Relaxed structures: Sr2HfRuO6

In Sr2HfRuO6, every Hf atom was replaced by Zr or Sn. Each began in the structure of Sr2HfRuO6, and the atoms and the lattice relaxed within its symmetry.

Sr2ZrRuO6 (I4/m), spin-polarized, relaxed in PBE (CP2K):
{"group": "I4/m", "cell": {"a": 5.729, "c": 8.192}, "sites": [["O", "4e", 0, 0, 0.2451], ["O", "8h", 0.2068, 0.2824, 0], ["Ru", "2a", 0, 0, 0], ["Sr", "4d", 0, 0.5, 0.25], ["Zr", "2b", 0, 0, 0.5]]}

Sr2SnRuO6 (I4/m), spin-polarized, relaxed in PBE (CP2K):
{"group": "I4/m", "cell": {"a": 5.695, "c": 8.293}, "sites": [["O", "4e", 0, 0, 0.2419], ["O", "8h", 0.187, 0.305, 0], ["Ru", "2a", 0, 0, 0], ["Sn", "2b", 0, 0, 0.5], ["Sr", "4d", 0, 0.5, 0.25]]}
